Relaxed structures: Pb2SiC

A uniaxial stress strained Pb2SiC along [001]. Positive strain is tensile. Indices refer to the conventional cell of the ordered crystal (Pmm2). The atoms and the rest of the lattice relaxed, so that the only stress is the imposed one.

Pb2SiC (Pmm2), unstable to distortion according to a learned potential, relaxed in rev-vdW-DF2 (VASP):
{"group": "Pmm2", "cell": {"a": 3.172, "b": 3.567, "c": 8.29}, "sites": [["C", "1c", 0.5, 0, 0.8004], ["Pb", "1b", 0, 0.5, 0.1866], ["Pb", "1d", 0.5, 0.5, 0.6036], ["Si", "1a", 0, 0, 0.9095]]}

Pb2SiC (Pmm2), -1.2% uniaxial strain along [001], relaxed in rev-vdW-DF2 (VASP):
{"group": "Pmm2", "cell": {"a": 3.176, "b": 3.588, "c": 8.19}, "sites": [["C", "1c", 0.5, 0, 0.8], ["Pb", "1b", 0, 0.5, 0.1884], ["Pb", "1d", 0.5, 0.5, 0.6015], ["Si", "1a", 0, 0, 0.9101]]}

Pb2SiC (Pmm2), -2.4% uniaxial strain along [001], relaxed in rev-vdW-DF2 (VASP):
{"group": "Pmm2", "cell": {"a": 3.18, "b": 3.609, "c": 8.091}, "sites": [["C", "1c", 0.5, 0, 0.7996], ["Pb", "1b", 0, 0.5, 0.19], ["Pb", "1d", 0.5, 0.5, 0.5997], ["Si", "1a", 0, 0, 0.9107]]}

Pb2SiC (Pmm2), -3.6% uniaxial strain along [001], relaxed in rev-vdW-DF2 (VASP):
{"group": "Pmm2", "cell": {"a": 3.183, "b": 3.633, "c": 7.991}, "sites": [["C", "1c", 0.5, 0, 0.7993], ["Pb", "1b", 0, 0.5, 0.1911], ["Pb", "1d", 0.5, 0.5, 0.5983], ["Si", "1a", 0, 0, 0.9114]]}

Pb2SiC (Pmm2), -3.6% uniaxial strain along [001], other dimensions held, relaxed in rev-vdW-DF2 (VASP):
{"group": "Pmm2", "cell": {"a": 3.172, "b": 3.568, "c": 7.991}, "sites": [["C", "1c", 0.5, 0, 0.7993], ["Pb", "1b", 0, 0.5, 0.1929], ["Pb", "1d", 0.5, 0.5, 0.5966], ["Si", "1a", 0, 0, 0.9113]]}
